Relaxed structures: B4N2PAs

In B4N2PAs, every B atom was replaced by Al or Ga. Each began in the structure of B4N2PAs, and the atoms and the lattice relaxed within its symmetry.

B4N2PAs (Imm2), unstable to distortion according to a learned potential, relaxed in LDA (SIESTA):
{"group": "Imm2", "cell": {"a": 2.972, "b": 12.624, "c": 5.147}, "sites": [["As", "2a", 0, 0, 0.6678], ["B", "2a", 0, 0, 0.0087], ["B", "2b", 0, 0.5, 0.9903], ["B", "4d", 0, 0.2498, 0.0006], ["N", "4d", 0, 0.2501, 0.3337], ["P", "2b", 0, 0.5, 0.6645]]}

Al4N2PAs (Imm2), unstable to distortion according to a learned potential, relaxed in PBE+D3(BJ) (VASP):
{"group": "Imm2", "cell": {"a": 3.601, "b": 13.189, "c": 6.442}, "sites": [["Al", "2a", 0, 0, 0.9547], ["Al", "2b", 0, 0.5, 0.9394], ["Al", "4d", 0, 0.2512, 0.052], ["As", "2a", 0, 0, 0.6224], ["N", "4d", 0, 0.2493, 0.3809], ["P", "2b", 0, 0.5, 0.6177]]}

Al4N2PAs (Imm2), unstable to distortion according to a learned potential, relaxed in LDA (SIESTA):
{"group": "Imm2", "cell": {"a": 3.587, "b": 13.165, "c": 6.424}, "sites": [["Al", "2a", 0, 0, 0.0484], ["Al", "2b", 0, 0.5, 0.0625], ["Al", "4d", 0, 0.251, 0.9457], ["As", "2a", 0, 0, 0.3802], ["N", "4d", 0, 0.2494, 0.6166], ["P", "2b", 0, 0.5, 0.3845]]}

Ga4N2PAs (Imm2), unstable to distortion according to a learned potential, relaxed in PBE+D3(BJ) (VASP):
{"group": "Imm2", "cell": {"a": 3.674, "b": 13.595, "c": 6.404}, "sites": [["As", "2a", 0, 0, 0.6476], ["Ga", "2a", 0, 0, 0.9859], ["Ga", "2b", 0, 0.5, 0.9684], ["Ga", "4d", 0, 0.2508, 0.0234], ["N", "4d", 0, 0.2489, 0.3544], ["P", "2b", 0, 0.5, 0.6426]]}

Ga4N2PAs (Imm2), unstable to distortion according to a learned potential, relaxed in LDA (SIESTA):
{"group": "Imm2", "cell": {"a": 3.646, "b": 13.201, "c": 6.352}, "sites": [["As", "2a", 0, 0, 0.6476], ["Ga", "2a", 0, 0, 0.9858], ["Ga", "2b", 0, 0.5, 0.9688], ["Ga", "4d", 0, 0.2507, 0.0233], ["N", "4d", 0, 0.249, 0.3542], ["P", "2b", 0, 0.5, 0.6428]]}
